Relaxed structures: YSc2N3

One point defect at a time was put into YSc2N3: N vacancy (next to 5 Sc and 1 Y); Sc vacancy (site 1 of 3). The perfect cell has 24 atoms. Its lattice was held, and the atoms relaxed.

A neutral N vacancy (next to 5 Sc and 1 Y) in YSc2N3 (C2/m), 24-atom cell, relaxed in PBE (Quantum ESPRESSO):
23
Lattice="0 6.5758 0 1.8989 -3.2879 -5.3708 -8.5409 1.6439 0.0014" pbc="T T T"
Sc -0.974 1.654 -5.366
Sc -3.761 -0.066 -5.334
Sc 1.843 0.004 -5.343
Sc -3.764 3.354 -5.332
N -2.889 -1.644 -4.113
N -5.74 0.001 -4.083
N -2.858 1.641 -4.147
N -5.745 3.288 -4.083
N 0.076 -0.002 -4.033
N 0.066 3.293 -4.026
Sc 0.913 -1.582 -2.753
Sc 0.915 1.583 -2.761
Y -1.878 0.004 -2.661
Y -4.784 1.646 -2.695
Y -1.844 3.284 -2.664
Y -4.763 4.929 -2.689
N -6.689 1.645 -1.33
N -0.895 1.65 -1.291
N -0.872 4.923 -1.306
N -3.797 3.294 -1.23
N -3.789 6.572 -1.232
Sc -8.521 1.642 -0.004
Sc -2.819 1.629 0

A neutral Sc vacancy (site 1 of 3) in YSc2N3 (C2/m), 24-atom cell, spin-polarized, relaxed in PBE (Quantum ESPRESSO):
23
Lattice="0 6.5758 0 1.8989 -3.2879 -5.3708 -8.5409 1.6439 0.0014" pbc="T T T"
Sc -0.902 1.658 -5.353
Sc -0.865 -1.668 -5.337
N -2.89 -1.633 -4.141
N -2.844 1.625 -4.143
N 0.068 -0.005 -4.024
N -5.688 0.109 -4.018
N -5.682 3.184 -4.02
N -0.043 3.294 -3.977
Y -4.832 4.94 -2.757
Sc 0.949 -1.644 -2.685
Y -4.722 1.637 -2.659
Sc 0.949 1.644 -2.685
Y -1.92 3.295 -2.71
Y -1.81 -0.008 -2.612
N -6.599 1.638 -1.392
N -0.954 4.823 -1.352
N -0.96 1.748 -1.35
N -6.71 4.936 -1.346
N -3.798 3.306 -1.227
N -3.752 6.564 -1.228
Sc -5.74 3.274 -0.017
Sc 0 3.288 0
Sc -5.777 6.6 -0.032
